Cs2Be2Br3Cl3 (P1)

Cs2Be2Br3Cl3 was derived from CsBeCl3 (C2/m) by replacing 50% of the Cl by Br in an ordered pattern.

The geometry is from r2SCAN (our DFT code, 500 eV cutoff). Single-point runs followed with the hybrid HSE06 (our DFT code). Values from PBEsol (our DFT code) follow a separate relaxation.

Computing times, on virtual CPUs of a shared Intel Xeon server
Method | k-points | One run
r2SCAN (our DFT code) | 4×4×4 | 3 min on 1 CPU
PBEsol (our DFT code) | 4×4×4 | 74 s on 1 CPU
r2SCAN+D4 (our DFT code) | 4×4×4 | 2.1 min on 1 CPU
RS-DDH (VASP) | 2×2×3 | not given
HSE06 (our DFT code) | 2×2×3 | 97 s on 1 CPU
One run is the wall time to compute the 10-atom cell from scratch, at fixed geometry with those k-points, plus any analysis of its bands, orbitals and charges, which differs between methods. One run of RS-DDH (VASP) leaves out the run for its permittivity.

The formation energy's elemental references include the Br2 molecule.

Method | Band gap (eV) | Formation energy (eV/atom) | Volume per atom (Å³) | Mean static permittivity
r2SCAN | 5.81 | −1.842 | 31.88 | 5.1
HSE06 | 6.33 | n/a | n/a | n/a
PBEsol | 5.05 | −1.659 | 30.96 | 5.7

In r2SCAN the gap is indirect; the valence edge is mainly Br p. The hybrid RS-DDH in the program VASP disagrees on the band gap, giving 8.02 eV. The machine-learned potential PET-OMat-S disagrees on the volume per atom, giving 34.24 Å³.

At 0 K, r2SCAN finds no imaginary vibration at the zone centre.

{"space_group": "P1 (No. 1)", "abc_angstrom": [5.856, 7.466, 7.487], "angles": [77.02, 89.08, 88.42], "sites": [["Be", "1a", 0.9973, 0.3571, 0.6458], ["Be", "1a", 0.9935, 0.6533, 0.3526], ["Cl", "1a", 0.1732, 0.6002, 0.5984], ["Cl", "1a", 0.817, 0.408, 0.4037], ["Br", "1a", 0.2243, 0.1203, 0.6696], ["Cl", "1a", 0.7904, 0.8729, 0.3272], ["Br", "1a", 0.7756, 0.3282, 0.8831], ["Br", "1a", 0.2249, 0.6691, 0.1214], ["Cs", "1a", 0.729, 0.8284, 0.8215], ["Cs", "1a", 0.2749, 0.1626, 0.1768]]}